Crystal record: TaIr (Cmmm)

This crystal was derived from VIr (Cmmm) by replacing V by Ta.

We optimised the atoms and lattice with plane-wave PBEsol in our DFT code, keeping the symmetry. We then ran TASK (VASP) on the result. For comparison we relaxed it with the hybrid HSE06 (our DFT code) and the machine-learned potential MACE-MPA-0.

Computing times, on virtual CPUs of a shared AMD EPYC server
Method | k-points | One run
PBEsol (our DFT code) | 9×9×14 | 46 s on 1 CPU
TASK (VASP) | 9×9×14 | not given
r2SCAN (our DFT code) | 9×9×14 | 25 s on 1 CPU
HSE06 (our DFT code) | 7×7×11 | 26 s on 4 CPUs
HSE12s (our DFT code) | 7×7×11 | 29 s on 4 CPUs
MACE-MPA-0 | n/a | under 1 s on 1 CPU
One run is the wall time to compute the 4-atom cell from scratch, at fixed geometry with those k-points, plus any analysis of its bands, orbitals and charges, which differs between methods.

A machine-learned potential finds that this structure, once disturbed, distorts and gains at least 48 meV per atom. The Fermi velocity is from interpolated bands, which at times puts it 10 to 20% too low. HSE06 tends to make a metal's bands too wide and its moments too large, so a GGA is often nearer to measurement. TASK is a meta-GGA for band gaps, whose exchange depends strongly on the kinetic energy density, with LDA correlation. The density of states is a broadened average over interpolated bands, and can be 20% or more from the value at the Fermi level itself.

Formation energy (eV/atom): PBEsol gives −0.541, HSE06 gives −0.679, MACE-MPA-0 gives −0.532
Volume per atom (Å³): PBEsol gives 15.74, HSE06 gives 15.88, MACE-MPA-0 gives 16.25
Density of states at E_F (states/eV per atom): PBEsol gives 0.76, HSE06 gives 0.54, TASK gives 0.65
Highest phonon at Γ (cm⁻¹): PBEsol gives 187, HSE06 gives 188, MACE-MPA-0 gives 166
Mean Fermi velocity (10⁵ m/s): PBEsol gives 4.7, HSE06 gives 5.8, TASK gives 5.2

It has no band gap in PBEsol, and the states at the Fermi level are mainly Ta d and Ir d. It has none in HSE06 or HSE12s either.

At 0 K, PBEsol finds it unstable against strain, though the hybrid HSE12s in our DFT code finds no imaginary vibration at the zone centre.

{"space_group": "Cmmm (No. 65)", "abc_angstrom": [6.609, 6.698, 2.845], "angles": [90, 90, 90], "sites": [["Ta", "4g", 0.2144, 0, 0], ["Ir", "4j", 0, 0.2912, 0.5]]}